Relaxed structures: ZrSiO4

Biaxial strain was applied to ZrSiO4 in the (110) plane. Positive strain is tensile. The atoms and the rest of the lattice relaxed, so that the only stress is the imposed one.

ZrSiO4 (I41/amd), -1% biaxial strain in the (110) plane, relaxed in HSE06 (VASP):
{"group": "Fddd", "origin": 2, "cell": {"a": 5.913, "b": 9.263, "c": 9.469}, "sites": [["O", "32h", 0.0552, 0.2826, 0.4665], ["Si", "8a", 0.125, 0.125, 0.125], ["Zr", "8b", 0.125, 0.125, 0.625]]}

ZrSiO4 (I41/amd), -1% biaxial strain in the (110) plane, relaxed in PBEsol (Quantum ESPRESSO):
{"group": "Fddd", "origin": 2, "cell": {"a": 5.919, "b": 9.266, "c": 9.473}, "sites": [["O", "32h", 0.0563, 0.2823, 0.4668], ["Si", "8a", 0.125, 0.125, 0.125], ["Zr", "8b", 0.125, 0.125, 0.625]]}

ZrSiO4 (I41/amd), +1% biaxial strain in the (110) plane, relaxed in HSE06 (VASP):
{"group": "Fddd", "origin": 2, "cell": {"a": 6.032, "b": 9.245, "c": 9.45}, "sites": [["O", "32h", 0.0545, 0.2827, 0.9665], ["Si", "8b", 0.125, 0.125, 0.625], ["Zr", "8a", 0.125, 0.125, 0.125]]}

ZrSiO4 (I41/amd), +1% biaxial strain in the (110) plane, relaxed in PBEsol (Quantum ESPRESSO):
{"group": "Fddd", "origin": 2, "cell": {"a": 6.039, "b": 9.247, "c": 9.453}, "sites": [["O", "32h", 0.0557, 0.2825, 0.9669], ["Si", "8b", 0.125, 0.125, 0.625], ["Zr", "8a", 0.125, 0.125, 0.125]]}

ZrSiO4 (I41/amd), +2% biaxial strain in the (110) plane, relaxed in HSE06 (VASP):
{"group": "Fddd", "origin": 2, "cell": {"a": 6.092, "b": 9.135, "c": 9.544}, "sites": [["O", "32h", 0.054, 0.2825, 0.9663], ["Si", "8b", 0.125, 0.125, 0.625], ["Zr", "8a", 0.125, 0.125, 0.125]]}

ZrSiO4 (I41/amd), +2% biaxial strain in the (110) plane, relaxed in PBEsol (Quantum ESPRESSO):
{"group": "Fddd", "origin": 2, "cell": {"a": 6.099, "b": 9.136, "c": 9.547}, "sites": [["O", "32h", 0.0552, 0.2823, 0.9667], ["Si", "8b", 0.125, 0.125, 0.625], ["Zr", "8a", 0.125, 0.125, 0.125]]}

ZrSiO4 (I41/amd), +2% biaxial strain in the (110) plane, other dimensions held, relaxed in HSE06 (VASP):
{"group": "Fddd", "origin": 2, "cell": {"a": 6.092, "b": 9.356, "c": 9.544}, "sites": [["O", "32h", 0.0547, 0.2834, 0.966], ["Si", "8b", 0.125, 0.125, 0.625], ["Zr", "8a", 0.125, 0.125, 0.125]]}

ZrSiO4 (I41/amd), +2% biaxial strain in the (110) plane, other dimensions held, relaxed in PBEsol (Quantum ESPRESSO):
{"group": "Fddd", "origin": 2, "cell": {"a": 6.099, "b": 9.36, "c": 9.547}, "sites": [["O", "32h", 0.0559, 0.2831, 0.9664], ["Si", "8b", 0.125, 0.125, 0.625], ["Zr", "8a", 0.125, 0.125, 0.125]]}
